Magnetic moments of Lu3Co6Si2 (Im-3m)

The starting structure is that of Lu3Ni6Si2 (Im-3m), with Ni replaced by Co.

VASP relaxed the atoms and the lattice in PBE, with PBE PAW potentials (Si, Co, Lu_3), a 520 eV cutoff, Gaussian smearing of 0.1 eV and 5×5×5 k-points along the computed cell's own vectors. The spins are collinear and spin–orbit coupling is left out, so no moment has an orbital part. An atom's moment is the part within a sphere round it, so the atoms' moments needn't add up to the cell's. In a test, such moments on V to Ni lay typically 0.2 to 0.4 μB from measured ordered moments. In a test, a search of spin orders like the one below ended with antiparallel spins for three in four known antiferromagnets, and with parallel ones for seven in eight ferromagnets.

Computing times, on virtual CPUs of a shared Intel Xeon server
Method | k-points | Work | Runs | Total CPU time
PBE (VASP) | 5×5×5 | 1 cell of 22 atoms, relaxed | 4 | 4.5 h
A total includes any relaxation, mostly from another method's geometry, and further runs for band edges, spin states, other properties or references, whose cells and meshes can differ.

The PBE formation energy is against the pure elements, each relaxed by the same method, and has no fitted corrections. In a test on known compounds, such values lay typically 0.05 eV per atom from measured enthalpies, and over 0.18 in one case of ten. It doesn't show whether the crystal is stable against other compounds.

Property | Method and value
Net spin moment of the 22-atom cell | PBE gives 8.26 μB
Formation energy | PBE gives −0.516 eV/atom
Volume | PBE gives 14.54 Å³ per atom

In PBE the state given has parallel spins, and no gap or one of under 0.1 eV. Its spins started with sizes of 2.5 μB on Co. The crystal was first relaxed from a start with parallel spins, and two other patterns of signs were then tried at that geometry. The first state is the one given. The nearest other had antiparallel spins that cancel, and lay 19 meV per atom of Co above it. An order that wasn't tried may lie lower. The relaxation kept the symmetry of the atoms and their starting spins. Any distortions of under 0.02 Å were then averaged out.

The crystal is cubic, Im-3m (No. 229), with a = 8.616 Å. These and the sites are of the conventional cell, and the computed one has 22 atoms.

Element | Site | Position | Spin moment in PBE (μB)
Si | 8c | 1/4, 1/4, 1/4 | −0.01
Co | 24h | 0, 0.3350, 0.3350 | 0.75
Lu | 12e | 0, 0, 0.2861 | −0.09